Cd4ZnHgS4Se2 (Cm)

This crystal was built from Cd2HgS2Se (Cmc21) by replacing 50% of the Hg by Zn in an ordered pattern.

Method
PBEsol: plane-wave DFT (VASP), gave the structure
HSE06: hybrid DFT (VASP), at the PBEsol geometry
MACE-MPA-0: machine-learned potential, relaxed for itself

Computing times, on virtual CPUs of a shared Intel Xeon server
Method | k-points | One run
PBEsol (VASP) | 4×4×4 | not given
r2SCAN (GPAW) | 4×4×4 | 6.4 min on 8 CPUs
HSE06 (VASP) | 2×2×2 | not given
M08-SO (VASP) | 2×2×2 | not given
MACE-MPA-0 | n/a | under 1 s on 1 CPU
One run is the wall time to compute the 12-atom cell from scratch, at fixed geometry with those k-points, plus any analysis of its bands, orbitals and charges, which differs between methods.

Spin-orbit coupling is left out of the properties listed below, though the crystal holds Hg. The formation energy's elemental references include the S8 molecule.

Structure
The crystal is monoclinic, Cm (No. 8), with a = 7.167 Å, b = 12.366 Å, c = 6.769 Å, β = 90.1°. Its sites are S 4b (0.326, 0.1584, 0.108), 4b (0.163, 0.3304, 0.611); Se 2a (0.172, 0, 0.640), 2a (0.850, 0, 0.105); Cd 4b (0.335, 0.1680, 0.481), 4b (0.161, 0.3280, 0.985); Zn 2a (0.180, 0, 0.002); Hg 2a (0.830, 0, 0.496).

Properties
Band gap (eV): PBEsol gives 0.68, HSE06 gives 1.83
Formation energy (eV/atom): PBEsol gives −0.549, MACE-MPA-0 gives −0.582
Volume per atom (Å³): PBEsol gives 24.99, MACE-MPA-0 gives 26.54
Bulk modulus (GPa): PBEsol gives 60, MACE-MPA-0 gives 48

In PBEsol the gap is direct; the valence edge is mainly S p and Se p. M08-SO typically makes a semiconductor's gap 1.7 eV too wide. The hybrid M08-SO in the program VASP disagrees on the band gap, giving 3.52 eV. r2SCAN in the program GPAW disagrees on the formation energy, giving −0.728 eV/atom. mBEEF in the program VASP has no result, as its relaxation didn't settle in 14 steps.

Stability
At 0 K, PBEsol finds no imaginary vibration at the zone centre. Its PBEsol energy of mixing from Cd2HgS2Se and Cd2ZnS2Se in the Cmc21 structure is +4 meV/atom.